Relaxed structures: Ni4CuSe8

Films of Ni4CuSe8 with (001) faces were cut to different thicknesses. Each has the bulk's composition, and bare surfaces. Indices refer to the conventional cell of the ordered crystal (F-43m). The in-plane lattice was held at the bulk's, and all atoms relaxed.

Ni4CuSe8 (F-43m), relaxed in r2SCAN+rVV10:
{"group": "F-43m", "cell": {"a": 9.922}, "sites": [["Cu", "4a", 0, 0, 0], ["Ni", "16e", 0.1221, 0.1221, 0.3779], ["Se", "16e", 0.1159, 0.1159, 0.6159], ["Se", "16e", 0.1361, 0.1361, 0.1361]]}

The (001) surface of Ni4CuSe8 (F-43m), 4.9 Å film, relaxed in r2SCAN:
13
Lattice="7.0595 0 0 0 7.0595 0 0 0 15.7001" pbc="T T F"
Se 0 1.429 6.407
Se 0 5.631 6.407
Se 3.53 1.489 6.69
Se 3.53 5.57 6.69
Ni 1.755 0 6.968
Ni 5.305 0 6.968
Cu 3.53 3.53 7.85
Ni 0 1.755 8.732
Ni 0 5.305 8.732
Se 1.489 3.53 9.01
Se 5.57 3.53 9.01
Se 1.429 0 9.294
Se 5.631 0 9.294

The (001) surface of Ni4CuSe8 (F-43m), 4.9 Å film, relaxed in PBEsol:
13
Lattice="6.9839 0 0 0 6.9839 0 0 0 15.7001" pbc="T T F"
Se 0 1.416 6.383
Se 0 5.568 6.383
Se 3.492 1.464 6.715
Se 3.492 5.52 6.715
Ni 1.719 0 7.014
Ni 5.265 0 7.014
Cu 3.492 3.492 7.85
Ni 0 1.719 8.686
Ni 0 5.265 8.686
Se 1.464 3.492 8.985
Se 5.52 3.492 8.985
Se 1.416 0 9.317
Se 5.568 0 9.317

The (001) surface of Ni4CuSe8 (F-43m), 4.9 Å film, relaxed in r2SCAN+rVV10:
13
Lattice="7.0162 0 0 0 7.0162 0 0 0 15.7001" pbc="T T F"
Se 0 1.445 6.415
Se 0 5.571 6.415
Se 3.508 1.487 6.674
Se 3.508 5.53 6.674
Ni 1.74 0 6.96
Ni 5.276 0 6.96
Cu 3.508 3.508 7.85
Ni 0 1.74 8.74
Ni 0 5.276 8.74
Se 1.487 3.508 9.026
Se 5.53 3.508 9.026
Se 1.445 0 9.285
Se 5.571 0 9.285

The (001) surface of Ni4CuSe8 (F-43m), 9.9 Å film, relaxed in r2SCAN:
26
Lattice="7.0595 0 0 0 7.0595 0 0 0 20.6392" pbc="T T F"
Se 3.53 1.511 6.453
Se 3.53 5.549 6.453
Se 0 1.525 6.72
Se 0 5.535 6.72
Ni 1.781 0 6.843
Ni 5.279 0 6.843
Cu 3.53 3.53 7.72
Ni 0 1.713 9.107
Se 1.602 3.53 9.148
Se 5.457 3.53 9.148
Ni 0 5.347 9.107
Se 1.617 0 9.16
Se 5.442 0 9.16
Se 0 1.928 11.491
Se 3.53 1.912 11.479
Ni 1.817 3.53 11.532
Ni 5.242 3.53 11.532
Se 0 5.132 11.491
Se 3.53 5.147 11.479
Cu 0 0 12.919
Ni 3.53 1.749 13.796
Ni 3.53 5.311 13.796
Se 2.005 3.53 13.92
Se 5.054 3.53 13.92
Se 2.019 0 14.186
Se 5.041 0 14.186

The (001) surface of Ni4CuSe8 (F-43m), 9.9 Å film, relaxed in PBEsol:
26
Lattice="6.9839 0 0 0 6.9839 0 0 0 20.6392" pbc="T T F"
Se 3.492 1.499 6.496
Se 3.492 5.485 6.496
Se 0 1.497 6.773
Se 0 5.487 6.773
Ni 1.772 0 6.912
Ni 5.212 0 6.912
Cu 3.492 3.492 7.767
Ni 0 1.679 9.129
Ni 0 5.305 9.129
Se 1.641 0 9.227
Se 5.343 0 9.227
Se 1.577 3.492 9.16
Se 5.407 3.492 9.16
Se 3.492 1.851 11.412
Se 3.492 5.133 11.412
Se 0 1.915 11.479
Ni 1.813 3.492 11.51
Ni 5.171 3.492 11.51
Se 0 5.069 11.479
Cu 0 0 12.872
Ni 3.492 1.72 13.727
Ni 3.492 5.264 13.727
Se 1.995 3.492 13.866
Se 4.989 3.492 13.866
Se 1.993 0 14.143
Se 4.991 0 14.143

The (001) surface of Ni4CuSe8 (F-43m), 9.9 Å film, relaxed in r2SCAN+rVV10:
26
Lattice="7.0162 0 0 0 7.0162 0 0 0 20.6392" pbc="T T F"
Se 3.508 1.509 6.448
Se 3.508 5.507 6.448
Se 0 1.529 6.732
Se 0 5.487 6.732
Ni 1.771 0 6.851
Ni 5.246 0 6.851
Cu 3.508 3.508 7.731
Ni 0 1.699 9.112
Ni 0 5.317 9.112
Se 1.629 0 9.169
Se 5.387 0 9.169
Se 1.598 3.508 9.152
Se 5.418 3.508 9.152
Se 0 1.91 11.487
Se 3.508 1.879 11.47
Ni 1.809 3.508 11.527
Ni 5.207 3.508 11.527
Se 0 5.106 11.487
Se 3.508 5.137 11.47
Cu 0 0 12.908
Ni 3.508 1.738 13.788
Ni 3.508 5.279 13.788
Se 1.979 3.508 13.907
Se 5.038 3.508 13.907
Se 1.999 0 14.191
Se 5.017 0 14.191

The (001) surface of Ni4CuSe8 (F-43m), 14.8 Å film, relaxed in r2SCAN:
39
Lattice="7.0595 0 0 0 7.0595 0 0 0 25.5783" pbc="T T F"
Se 3.53 1.512 6.432
Se 3.53 5.548 6.432
Se 0 1.529 6.677
Se 0 5.53 6.677
Ni 1.775 0 6.809
Ni 5.284 0 6.809
Cu 3.53 3.53 7.673
Se 1.599 0 9.122
Se 5.46 0 9.122
Ni 0 1.728 9.067
Se 1.624 3.53 9.138
Se 5.435 3.53 9.138
Ni 0 5.332 9.067
Se 0 1.943 11.438
Se 0 5.116 11.438
Se 3.53 1.906 11.648
Ni 1.81 3.53 11.566
Ni 5.249 3.53 11.566
Se 3.53 5.154 11.648
Cu 0 0 12.789
Se 1.906 3.53 13.931
Se 5.154 3.53 13.931
Ni 3.53 1.81 14.013
Ni 3.53 5.249 14.013
Se 1.943 0 14.14
Se 5.116 0 14.14
Se 3.53 1.624 16.44
Se 3.53 5.435 16.44
Ni 1.728 0 16.511
Ni 5.332 0 16.511
Se 0 1.599 16.456
Se 0 5.46 16.456
Cu 3.53 3.53 17.905
Ni 0 1.775 18.769
Ni 0 5.284 18.769
Se 1.529 0 18.902
Se 5.53 0 18.902
Se 1.512 3.53 19.146
Se 5.548 3.53 19.146

The (001) surface of Ni4CuSe8 (F-43m), 14.8 Å film, relaxed in PBEsol:
39
Lattice="6.9839 0 0 0 6.9839 0 0 0 25.5783" pbc="T T F"
Se 3.492 1.501 6.497
Se 3.492 5.483 6.497
Se 0 1.506 6.752
Se 0 5.477 6.752
Ni 1.767 0 6.906
Ni 5.217 0 6.906
Cu 3.492 3.492 7.746
Ni 0 1.702 9.11
Ni 0 5.282 9.11
Se 1.607 0 9.208
Se 5.377 0 9.208
Se 1.602 3.492 9.183
Se 5.382 3.492 9.183
Se 0 1.927 11.455
Se 0 5.057 11.455
Se 3.492 1.872 11.645
Ni 1.79 3.492 11.582
Ni 5.194 3.492 11.582
Se 3.492 5.112 11.645
Cu 0 0 12.789
Se 1.872 3.492 13.933
Se 5.112 3.492 13.933
Ni 3.492 1.79 13.996
Ni 3.492 5.194 13.996
Se 1.927 0 14.123
Se 5.057 0 14.123
Se 0 1.607 16.37
Se 3.492 1.602 16.396
Se 0 5.377 16.37
Se 3.492 5.382 16.396
Ni 1.702 0 16.468
Ni 5.282 0 16.468
Cu 3.492 3.492 17.832
Ni 0 1.767 18.673
Ni 0 5.217 18.673
Se 1.506 0 18.826
Se 5.477 0 18.826
Se 1.501 3.492 19.081
Se 5.483 3.492 19.081

The (001) surface of Ni4CuSe8 (F-43m), 14.8 Å film, relaxed in r2SCAN+rVV10:
39
Lattice="7.0162 0 0 0 7.0162 0 0 0 25.5783" pbc="T T F"
Se 3.508 1.51 6.443
Se 3.508 5.506 6.443
Se 0 1.534 6.703
Se 0 5.482 6.703
Ni 1.765 0 6.833
Ni 5.251 0 6.833
Cu 3.508 3.508 7.698
Se 1.61 0 9.146
Se 5.406 0 9.146
Ni 0 1.715 9.086
Ni 0 5.301 9.086
Se 1.62 3.508 9.157
Se 5.396 3.508 9.157
Se 0 1.928 11.448
Se 0 5.089 11.448
Se 3.508 1.877 11.643
Ni 1.8 3.508 11.572
Ni 5.216 3.508 11.572
Se 3.508 5.139 11.643
Cu 0 0 12.789
Se 1.877 3.508 13.935
Se 5.139 3.508 13.935
Ni 3.508 1.8 14.006
Ni 3.508 5.216 14.006
Se 1.928 0 14.131
Se 5.089 0 14.131
Se 0 1.61 16.432
Se 3.508 1.62 16.422
Se 0 5.406 16.432
Se 3.508 5.396 16.422
Ni 1.715 0 16.493
Ni 5.301 0 16.493
Cu 3.508 3.508 17.881
Ni 0 1.765 18.745
Ni 0 5.251 18.745
Se 1.534 0 18.876
Se 5.482 0 18.876
Se 1.51 3.508 19.136
Se 5.506 3.508 19.136
